Relaxed structures: YTaO4

In YTaO4, one Ta atom in 8 was replaced by Li or La. All runs used one cell of 48 atoms, in which the atoms and the lattice relaxed.

Li substituting for Ta in YTaO4 (C2/c), 1 in 8, spin-polarized, relaxed in r2SCAN:
{"group": "C2", "cell": {"a": 15.523, "b": 11.042, "c": 7.706, "beta": 115.9}, "sites": [["Li", "2a", 0, 0.2935, 0], ["O", "4c", 0.005, 0.2074, 0.7474], ["O", "4c", 0.0055, 0.7183, 0.736], ["O", "4c", 0.0238, 0.9746, 0.8288], ["O", "4c", 0.025, 0.4791, 0.3157], ["O", "4c", 0.1002, 0.8963, 0.5544], ["O", "4c", 0.1056, 0.3993, 0.0512], ["O", "4c", 0.1177, 0.1588, 0.6507], ["O", "4c", 0.1184, 0.6542, 0.1344], ["O", "4c", 0.1306, 0.6574, 0.6074], ["O", "4c", 0.1386, 0.1508, 0.1341], ["O", "4c", 0.1489, 0.895, 0.1973], ["O", "4c", 0.1492, 0.4003, 0.6954], ["O", "4c", 0.2241, 0.9813, 0.9296], ["O", "4c", 0.2251, 0.4778, 0.4256], ["O", "4c", 0.242, 0.2172, 0.5224], ["O", "4c", 0.2426, 0.723, 0.0066], ["Ta", "2b", 0, 0.7877, 0.5], ["Ta", "4c", 0.1228, 0.086, 0.8939], ["Ta", "4c", 0.1252, 0.5874, 0.3724], ["Ta", "4c", 0.2497, 0.2911, 0.7566], ["Y", "2a", 0, 0.8165, 0], ["Y", "2b", 0, 0.329, 0.5], ["Y", "4c", 0.1224, 0.0541, 0.3787], ["Y", "4c", 0.127, 0.5586, 0.8748], ["Y", "4c", 0.2498, 0.3184, 0.2547]]}

Li substituting for Ta in YTaO4 (C2/c), 1 in 8, spin-polarized, relaxed in PBEsol:
{"group": "C2", "cell": {"a": 15.47, "b": 10.957, "c": 7.686, "beta": 116.14}, "sites": [["Li", "2a", 0, 0.2998, 0], ["O", "4c", 0.0053, 0.2057, 0.7452], ["O", "4c", 0.0055, 0.7166, 0.7378], ["O", "4c", 0.0239, 0.9736, 0.8298], ["O", "4c", 0.0242, 0.4766, 0.3141], ["O", "4c", 0.1, 0.8968, 0.5531], ["O", "4c", 0.1077, 0.4039, 0.0585], ["O", "4c", 0.1192, 0.6556, 0.1342], ["O", "4c", 0.121, 0.1589, 0.6489], ["O", "4c", 0.1297, 0.6569, 0.6073], ["O", "4c", 0.1381, 0.153, 0.1342], ["O", "4c", 0.1485, 0.8962, 0.1977], ["O", "4c", 0.149, 0.4008, 0.695], ["O", "4c", 0.2232, 0.9801, 0.9284], ["O", "4c", 0.2256, 0.4765, 0.4277], ["O", "4c", 0.243, 0.7218, 0.0058], ["O", "4c", 0.2431, 0.2162, 0.5212], ["Ta", "2b", 0, 0.7861, 0.5], ["Ta", "4c", 0.1222, 0.0882, 0.8927], ["Ta", "4c", 0.1247, 0.587, 0.3718], ["Ta", "4c", 0.2499, 0.29, 0.7565], ["Y", "2a", 0, 0.8163, 0], ["Y", "2b", 0, 0.3271, 0.5], ["Y", "4c", 0.1215, 0.0543, 0.3768], ["Y", "4c", 0.1275, 0.5569, 0.8769], ["Y", "4c", 0.2497, 0.3197, 0.2538]]}

Li substituting for Ta in YTaO4 (C2/c), 1 in 8, spin-polarized, relaxed in HSE06 (doubtful):
{"group": "C2", "cell": {"a": 15.473, "b": 11.043, "c": 7.71, "beta": 115.86}, "sites": [["Li", "2a", 0, 0.2925, 0], ["O", "4c", 0.0046, 0.7187, 0.7356], ["O", "4c", 0.006, 0.2072, 0.745], ["O", "4c", 0.0239, 0.9755, 0.8294], ["O", "4c", 0.0254, 0.4804, 0.3161], ["O", "4c", 0.1002, 0.8956, 0.5543], ["O", "4c", 0.1052, 0.3983, 0.0495], ["O", "4c", 0.1178, 0.1588, 0.6521], ["O", "4c", 0.119, 0.6544, 0.1341], ["O", "4c", 0.1298, 0.6578, 0.6073], ["O", "4c", 0.1384, 0.1503, 0.1343], ["O", "4c", 0.1492, 0.8942, 0.1974], ["O", "4c", 0.1493, 0.3995, 0.6959], ["O", "4c", 0.2247, 0.9814, 0.9307], ["O", "4c", 0.2248, 0.4787, 0.4245], ["O", "4c", 0.2429, 0.2172, 0.523], ["O", "4c", 0.2431, 0.7227, 0.0061], ["Ta", "2b", 0, 0.7869, 0.5], ["Ta", "4c", 0.1236, 0.086, 0.8952], ["Ta", "4c", 0.1255, 0.589, 0.3722], ["Ta", "4c", 0.2496, 0.29, 0.7571], ["Y", "2a", 0, 0.8176, 0], ["Y", "2b", 0, 0.331, 0.5], ["Y", "4c", 0.1226, 0.0531, 0.3789], ["Y", "4c", 0.1269, 0.5587, 0.874], ["Y", "4c", 0.2499, 0.8184, 0.7447]]}

La substituting for Ta in YTaO4 (C2/c), 1 in 8, spin-polarized, relaxed in r2SCAN:
{"group": "C2", "cell": {"a": 16.04, "b": 11.016, "c": 7.661, "beta": 117.09}, "sites": [["La", "2a", 0, 0.3065, 0], ["O", "4c", 0.0034, 0.2001, 0.263], ["O", "4c", 0.0093, 0.7149, 0.737], ["O", "4c", 0.0179, 0.4712, 0.2874], ["O", "4c", 0.0226, 0.9716, 0.8218], ["O", "4c", 0.0984, 0.8967, 0.5561], ["O", "4c", 0.1136, 0.6613, 0.1356], ["O", "4c", 0.1268, 0.6515, 0.5983], ["O", "4c", 0.1307, 0.4252, 0.1026], ["O", "4c", 0.1316, 0.1548, 0.6507], ["O", "4c", 0.1388, 0.1586, 0.1131], ["O", "4c", 0.1473, 0.3968, 0.6852], ["O", "4c", 0.1514, 0.8976, 0.2083], ["O", "4c", 0.2205, 0.9788, 0.9405], ["O", "4c", 0.2218, 0.4761, 0.419], ["O", "4c", 0.2326, 0.7253, 0.0055], ["O", "4c", 0.2459, 0.2172, 0.513], ["Ta", "2b", 0, 0.7882, 0.5], ["Ta", "4c", 0.1182, 0.5813, 0.3595], ["Ta", "4c", 0.1185, 0.0829, 0.8709], ["Ta", "4c", 0.2493, 0.2917, 0.7464], ["Y", "2a", 0, 0.8192, 0], ["Y", "2b", 0, 0.3111, 0.5], ["Y", "4c", 0.1245, 0.059, 0.3755], ["Y", "4c", 0.1332, 0.5607, 0.8783], ["Y", "4c", 0.2396, 0.8144, 0.7439]]}

La substituting for Ta in YTaO4 (C2/c), 1 in 8, spin-polarized, relaxed in PBEsol (doubtful: this method may have relaxed the cell to another structure than the given one):
{"group": "C2", "cell": {"a": 15.82, "b": 10.915, "c": 7.686, "beta": 116.86}, "sites": [["La", "2a", 0, 0.3146, 0], ["O", "4c", 0.0001, 0.2024, 0.2613], ["O", "4c", 0.0097, 0.7154, 0.7411], ["O", "4c", 0.0225, 0.4703, 0.295], ["O", "4c", 0.0239, 0.9737, 0.8261], ["O", "4c", 0.0978, 0.8972, 0.551], ["O", "4c", 0.1188, 0.6601, 0.1363], ["O", "4c", 0.126, 0.6528, 0.5983], ["O", "4c", 0.1293, 0.4212, 0.0803], ["O", "4c", 0.1333, 0.1538, 0.6493], ["O", "4c", 0.1367, 0.1594, 0.1191], ["O", "4c", 0.1473, 0.3969, 0.6881], ["O", "4c", 0.1493, 0.8977, 0.1961], ["O", "4c", 0.2193, 0.9742, 0.9382], ["O", "4c", 0.2288, 0.4771, 0.4388], ["O", "4c", 0.2399, 0.7191, 0.0064], ["O", "4c", 0.2484, 0.2191, 0.5164], ["Ta", "2b", 0, 0.7845, 0.5], ["Ta", "4c", 0.1197, 0.0893, 0.8756], ["Ta", "4c", 0.1252, 0.5811, 0.3659], ["Ta", "4c", 0.2495, 0.2883, 0.7512], ["Y", "2a", 0, 0.8174, 0], ["Y", "2b", 0, 0.3155, 0.5], ["Y", "4c", 0.1228, 0.0573, 0.3719], ["Y", "4c", 0.13, 0.5595, 0.8717], ["Y", "4c", 0.2413, 0.8182, 0.7417]]}

La substituting for Ta in YTaO4 (C2/c), 1 in 8, spin-polarized, relaxed in HSE06:
{"group": "C2", "cell": {"a": 15.986, "b": 11.012, "c": 7.669, "beta": 117.14}, "sites": [["La", "2a", 0, 0.3054, 0], ["O", "4c", 0.0032, 0.2007, 0.2631], ["O", "4c", 0.0081, 0.7152, 0.7371], ["O", "4c", 0.0178, 0.4724, 0.2855], ["O", "4c", 0.0225, 0.9729, 0.8225], ["O", "4c", 0.0982, 0.8957, 0.5558], ["O", "4c", 0.114, 0.6618, 0.1341], ["O", "4c", 0.1256, 0.6514, 0.5985], ["O", "4c", 0.1314, 0.4247, 0.1028], ["O", "4c", 0.1321, 0.1544, 0.6503], ["O", "4c", 0.1383, 0.1587, 0.1131], ["O", "4c", 0.1476, 0.3954, 0.6857], ["O", "4c", 0.1518, 0.8971, 0.2096], ["O", "4c", 0.22, 0.4764, 0.4134], ["O", "4c", 0.2202, 0.9795, 0.9408], ["O", "4c", 0.2333, 0.7251, 0.0052], ["O", "4c", 0.2477, 0.2159, 0.5142], ["Ta", "2b", 0, 0.7867, 0.5], ["Ta", "4c", 0.1178, 0.5835, 0.3583], ["Ta", "4c", 0.1186, 0.084, 0.8712], ["Ta", "4c", 0.2496, 0.2903, 0.747], ["Y", "2a", 0, 0.8204, 0], ["Y", "2b", 0, 0.3113, 0.5], ["Y", "4c", 0.1248, 0.0583, 0.3759], ["Y", "4c", 0.1336, 0.5607, 0.8783], ["Y", "4c", 0.2389, 0.814, 0.7431]]}
